Relaxed structures: Y2IrRh

In Y2IrRh, one Ir atom in 8 was replaced by Ag or Pt. All runs used one cell of 32 atoms, in which the atoms and the lattice relaxed.

Y2IrRh (Fm-3m), relaxed in r2SCAN+SOC:
{"group": "Fm-3m", "cell": {"a": 6.832}, "sites": [["Ir", "4b", 0, 0, 0.5], ["Rh", "4a", 0, 0, 0], ["Y", "8c", 0.25, 0.25, 0.25]]}

Ag substituting for Ir in Y2IrRh (Fm-3m), 1 in 8, relaxed in r2SCAN:
{"group": "Fm-3m", "cell": {"a": 13.71}, "sites": [["Ag", "4b", 0, 0, 0.5], ["Ir", "4a", 0, 0, 0], ["Ir", "24d", 0, 0.25, 0.25], ["Rh", "8c", 0.25, 0.25, 0.25], ["Rh", "24e", 0, 0, 0.2511], ["Y", "32f", 0.1243, 0.1243, 0.1243], ["Y", "32f", 0.1278, 0.1278, 0.3722]]}

Ag substituting for Ir in Y2IrRh (Fm-3m), 1 in 8, relaxed in PBEsol:
{"group": "Fm-3m", "cell": {"a": 13.581}, "sites": [["Ag", "4b", 0, 0, 0.5], ["Ir", "4a", 0, 0, 0], ["Ir", "24d", 0, 0.25, 0.25], ["Rh", "8c", 0.25, 0.25, 0.25], ["Rh", "24e", 0, 0, 0.251], ["Y", "32f", 0.1243, 0.1243, 0.1243], ["Y", "32f", 0.1276, 0.1276, 0.3724]]}

Ag substituting for Ir in Y2IrRh (Fm-3m), 1 in 8, relaxed in r2SCAN+SOC:
{"group": "Fm-3m", "cell": {"a": 13.712}, "sites": [["Ag", "4b", 0, 0, 0.5], ["Ir", "4a", 0, 0, 0], ["Ir", "24d", 0, 0.25, 0.25], ["Rh", "8c", 0.25, 0.25, 0.25], ["Rh", "24e", 0, 0, 0.251], ["Y", "32f", 0.1243, 0.1243, 0.1243], ["Y", "32f", 0.1277, 0.1277, 0.3723]]}

Ag substituting for Ir in Y2IrRh (Fm-3m), 1 in 8, relaxed in HSE06:
{"group": "Fm-3m", "cell": {"a": 13.685}, "sites": [["Ag", "4b", 0, 0, 0.5], ["Ir", "4a", 0, 0, 0], ["Ir", "24d", 0, 0.25, 0.25], ["Rh", "8c", 0.25, 0.25, 0.25], ["Rh", "24e", 0, 0, 0.2507], ["Y", "32f", 0.1243, 0.1243, 0.1243], ["Y", "32f", 0.128, 0.128, 0.372]]}

Pt substituting for Ir in Y2IrRh (Fm-3m), 1 in 8, relaxed in r2SCAN:
{"group": "Fm-3m", "cell": {"a": 13.678}, "sites": [["Ir", "4a", 0, 0, 0], ["Ir", "24d", 0, 0.25, 0.25], ["Pt", "4b", 0, 0, 0.5], ["Rh", "8c", 0.25, 0.25, 0.25], ["Rh", "24e", 0, 0, 0.2499], ["Y", "32f", 0.1246, 0.1246, 0.1246], ["Y", "32f", 0.1258, 0.1258, 0.3742]]}

Pt substituting for Ir in Y2IrRh (Fm-3m), 1 in 8, relaxed in PBEsol:
{"group": "Fm-3m", "cell": {"a": 13.552}, "sites": [["Ir", "4a", 0, 0, 0], ["Ir", "24d", 0, 0.25, 0.25], ["Pt", "4b", 0, 0, 0.5], ["Rh", "8c", 0.25, 0.25, 0.25], ["Rh", "24e", 0, 0, 0.25], ["Y", "32f", 0.1247, 0.1247, 0.1247], ["Y", "32f", 0.1258, 0.1258, 0.3742]]}

Pt substituting for Ir in Y2IrRh (Fm-3m), 1 in 8, relaxed in r2SCAN+SOC:
{"group": "Fm-3m", "cell": {"a": 13.679}, "sites": [["Ir", "4a", 0, 0, 0], ["Ir", "24d", 0, 0.25, 0.25], ["Pt", "4b", 0, 0, 0.5], ["Rh", "8c", 0.25, 0.25, 0.25], ["Rh", "24e", 0, 0, 0.2499], ["Y", "32f", 0.1246, 0.1246, 0.1246], ["Y", "32f", 0.1257, 0.1257, 0.3743]]}

Pt substituting for Ir in Y2IrRh (Fm-3m), 1 in 8, relaxed in HSE06:
{"group": "Fm-3m", "cell": {"a": 13.649}, "sites": [["Ir", "4a", 0, 0, 0], ["Ir", "24d", 0, 0.25, 0.25], ["Pt", "4b", 0, 0, 0.5], ["Rh", "8c", 0.25, 0.25, 0.25], ["Rh", "24e", 0, 0, 0.2498], ["Y", "32f", 0.1246, 0.1246, 0.1246], ["Y", "32f", 0.1258, 0.1258, 0.3742]]}
